Tetragonal YVCu2Si4 from first principles

YVCu2Si4 was modelled from YTaCu2Si4 (P4mm; itself made from HfCuSi2 by substitution) by replacing Ta by V.

How was it computed?
VASP relaxed the cell in PBEsol, with PBE PAW potentials (Si, V_sv, Cu, Y_sv), a 500 eV cutoff, Gaussian smearing of 0.1 eV. A copy was also relaxed with the machine-learned potential PET-MAD-S 1.6.

Computing times, on virtual CPUs of a shared server
Method | k-points | One run
PBEsol (VASP) | 11×11×4 | 3.7 min on 1 CPU
LAK (VASP) | 11×11×4 | 12 min on 2 CPUs
PET-MAD-S 1.6 | n/a | under 1 s on 1 CPU
One run is the wall time to compute the 8-atom cell from scratch, at fixed geometry with those k-points, plus any analysis of its bands, orbitals and charges, which differs between methods.

The density of states is a broadened average over interpolated bands, and can be 20% or more from the value at the Fermi level itself.

Where are the atoms?
data_YVCu2Si4
_symmetry_space_group_name_H-M 'P4mm'
_symmetry_Int_Tables_number 99
_cell_length_a 3.588
_cell_length_b 3.588
_cell_length_c 9.185
_cell_angle_alpha 90
_cell_angle_beta 90
_cell_angle_gamma 90
loop_
_atom_site_label
_atom_site_fract_x
_atom_site_fract_y
_atom_site_fract_z
Si1 0 0.5 0.5398
Si2 0.5 0.5 0.8002
Si3 0 0 0.138
Cu1 0 0.5 0.9763
Y1 0.5 0.5 0.2845
V1 0 0 0.7451

What does the calculation predict?
Property | PBEsol | PET-MAD-S 1.6
Formation energy (eV/atom) | −0.401 | −0.321
Volume per atom (Å³) | 14.78 | 15.06
Bulk modulus (GPa) | n/a | 117
Density of states at E_F (states/eV per atom) | 0.38 | n/a

It has no band gap in PBEsol.

What is known of its stability?
At 0 K, PET-MAD-S 1.6 finds no imaginary vibration in a supercell of 32 atoms.